Relaxed structures: Hf2TiRu

Biaxial strain was applied to Hf2TiRu in the (001) plane. Positive strain is tensile. The atoms and the rest of the lattice relaxed, so that the only stress is the imposed one.

Hf2TiRu (P4/mmm), unstable to distortion according to a learned potential, relaxed in OFR2 (VASP):
{"group": "P4/mmm", "cell": {"a": 3.204, "c": 6.987}, "sites": [["Hf", "2g", 0, 0, 0.2715], ["Ru", "1d", 0.5, 0.5, 0.5], ["Ti", "1c", 0.5, 0.5, 0]]}

Hf2TiRu (P4/mmm), unstable to distortion according to a learned potential, relaxed in TPSS (VASP):
{"group": "P4/mmm", "cell": {"a": 3.217, "c": 6.989}, "sites": [["Hf", "2g", 0, 0, 0.2704], ["Ru", "1d", 0.5, 0.5, 0.5], ["Ti", "1c", 0.5, 0.5, 0]]}

Hf2TiRu (P4/mmm), -1.5% biaxial strain in the (001) plane, relaxed in r2SCAN (VASP):
{"group": "P4/mmm", "cell": {"a": 3.175, "c": 7.139}, "sites": [["Hf", "2g", 0, 0, 0.2728], ["Ru", "1d", 0.5, 0.5, 0.5], ["Ti", "1c", 0.5, 0.5, 0]]}

Hf2TiRu (P4/mmm), -1.5% biaxial strain in the (001) plane, relaxed in PBEsol (GPAW):
{"group": "P4/mmm", "cell": {"a": 3.157, "c": 7.068}, "sites": [["Hf", "2g", 0, 0, 0.271], ["Ru", "1d", 0.5, 0.5, 0.5], ["Ti", "1c", 0.5, 0.5, 0]]}

Hf2TiRu (P4/mmm), -1.5% biaxial strain in the (001) plane, relaxed in OFR2 (VASP):
{"group": "P4/mmm", "cell": {"a": 3.156, "c": 7.104}, "sites": [["Hf", "2g", 0, 0, 0.2723], ["Ru", "1d", 0.5, 0.5, 0.5], ["Ti", "1c", 0.5, 0.5, 0]]}

Hf2TiRu (P4/mmm), -1.5% biaxial strain in the (001) plane, relaxed in TPSS (VASP):
{"group": "P4/mmm", "cell": {"a": 3.168, "c": 7.11}, "sites": [["Hf", "2g", 0, 0, 0.2712], ["Ru", "1d", 0.5, 0.5, 0.5], ["Ti", "1c", 0.5, 0.5, 0]]}

Hf2TiRu (P4/mmm), -0.75% biaxial strain in the (001) plane, relaxed in r2SCAN (VASP):
{"group": "P4/mmm", "cell": {"a": 3.199, "c": 7.081}, "sites": [["Hf", "2g", 0, 0, 0.2725], ["Ru", "1d", 0.5, 0.5, 0.5], ["Ti", "1c", 0.5, 0.5, 0]]}

Hf2TiRu (P4/mmm), -0.75% biaxial strain in the (001) plane, relaxed in PBEsol (GPAW):
{"group": "P4/mmm", "cell": {"a": 3.181, "c": 7.006}, "sites": [["Hf", "2g", 0, 0, 0.2706], ["Ru", "1d", 0.5, 0.5, 0.5], ["Ti", "1c", 0.5, 0.5, 0]]}

Hf2TiRu (P4/mmm), -0.75% biaxial strain in the (001) plane, relaxed in OFR2 (VASP):
{"group": "P4/mmm", "cell": {"a": 3.18, "c": 7.045}, "sites": [["Hf", "2g", 0, 0, 0.272], ["Ru", "1d", 0.5, 0.5, 0.5], ["Ti", "1c", 0.5, 0.5, 0]]}

Hf2TiRu (P4/mmm), -0.75% biaxial strain in the (001) plane, relaxed in TPSS (VASP):
{"group": "P4/mmm", "cell": {"a": 3.193, "c": 7.049}, "sites": [["Hf", "2g", 0, 0, 0.2708], ["Ru", "1d", 0.5, 0.5, 0.5], ["Ti", "1c", 0.5, 0.5, 0]]}

Hf2TiRu (P4/mmm), +0.75% biaxial strain in the (001) plane, relaxed in r2SCAN (VASP):
{"group": "P4/mmm", "cell": {"a": 3.248, "c": 6.973}, "sites": [["Hf", "2g", 0, 0, 0.2715], ["Ru", "1d", 0.5, 0.5, 0.5], ["Ti", "1c", 0.5, 0.5, 0]]}

Hf2TiRu (P4/mmm), +0.75% biaxial strain in the (001) plane, relaxed in PBEsol (GPAW):
{"group": "P4/mmm", "cell": {"a": 3.229, "c": 6.886}, "sites": [["Hf", "2g", 0, 0, 0.2695], ["Ru", "1d", 0.5, 0.5, 0.5], ["Ti", "1c", 0.5, 0.5, 0]]}

Hf2TiRu (P4/mmm), +0.75% biaxial strain in the (001) plane, relaxed in OFR2 (VASP):
{"group": "P4/mmm", "cell": {"a": 3.228, "c": 6.931}, "sites": [["Hf", "2g", 0, 0, 0.271], ["Ru", "1d", 0.5, 0.5, 0.5], ["Ti", "1c", 0.5, 0.5, 0]]}

Hf2TiRu (P4/mmm), +0.75% biaxial strain in the (001) plane, relaxed in TPSS (VASP):
{"group": "P4/mmm", "cell": {"a": 3.241, "c": 6.932}, "sites": [["Hf", "2g", 0, 0, 0.2698], ["Ru", "1d", 0.5, 0.5, 0.5], ["Ti", "1c", 0.5, 0.5, 0]]}

Hf2TiRu (P4/mmm), +1.5% biaxial strain in the (001) plane, relaxed in r2SCAN (VASP):
{"group": "P4/mmm", "cell": {"a": 3.272, "c": 6.917}, "sites": [["Hf", "2g", 0, 0, 0.2708], ["Ru", "1d", 0.5, 0.5, 0.5], ["Ti", "1c", 0.5, 0.5, 0]]}

Hf2TiRu (P4/mmm), +1.5% biaxial strain in the (001) plane, relaxed in PBEsol (GPAW):
{"group": "P4/mmm", "cell": {"a": 3.253, "c": 6.829}, "sites": [["Hf", "2g", 0, 0, 0.2689], ["Ru", "1d", 0.5, 0.5, 0.5], ["Ti", "1c", 0.5, 0.5, 0]]}

Hf2TiRu (P4/mmm), +1.5% biaxial strain in the (001) plane, relaxed in OFR2 (VASP):
{"group": "P4/mmm", "cell": {"a": 3.252, "c": 6.874}, "sites": [["Hf", "2g", 0, 0, 0.2704], ["Ru", "1d", 0.5, 0.5, 0.5], ["Ti", "1c", 0.5, 0.5, 0]]}

Hf2TiRu (P4/mmm), +1.5% biaxial strain in the (001) plane, relaxed in TPSS (VASP):
{"group": "P4/mmm", "cell": {"a": 3.265, "c": 6.875}, "sites": [["Hf", "2g", 0, 0, 0.2692], ["Ru", "1d", 0.5, 0.5, 0.5], ["Ti", "1c", 0.5, 0.5, 0]]}

Hf2TiRu (P4/mmm), +1.5% biaxial strain in the (001) plane, other dimensions held, relaxed in r2SCAN (VASP):
{"group": "P4/mmm", "cell": {"a": 3.272, "c": 7.027}, "sites": [["Hf", "2g", 0, 0, 0.2726], ["Ru", "1d", 0.5, 0.5, 0.5], ["Ti", "1c", 0.5, 0.5, 0]]}

Hf2TiRu (P4/mmm), +1.5% biaxial strain in the (001) plane, other dimensions held, relaxed in PBEsol (GPAW):
{"group": "P4/mmm", "cell": {"a": 3.253, "c": 6.946}, "sites": [["Hf", "2g", 0, 0, 0.2707], ["Ru", "1d", 0.5, 0.5, 0.5], ["Ti", "1c", 0.5, 0.5, 0]]}

Hf2TiRu (P4/mmm), +1.5% biaxial strain in the (001) plane, other dimensions held, relaxed in OFR2 (VASP):
{"group": "P4/mmm", "cell": {"a": 3.252, "c": 6.988}, "sites": [["Hf", "2g", 0, 0, 0.2722], ["Ru", "1d", 0.5, 0.5, 0.5], ["Ti", "1c", 0.5, 0.5, 0]]}

Hf2TiRu (P4/mmm), +1.5% biaxial strain in the (001) plane, other dimensions held, relaxed in TPSS (VASP):
{"group": "P4/mmm", "cell": {"a": 3.265, "c": 6.99}, "sites": [["Hf", "2g", 0, 0, 0.271], ["Ru", "1d", 0.5, 0.5, 0.5], ["Ti", "1c", 0.5, 0.5, 0]]}
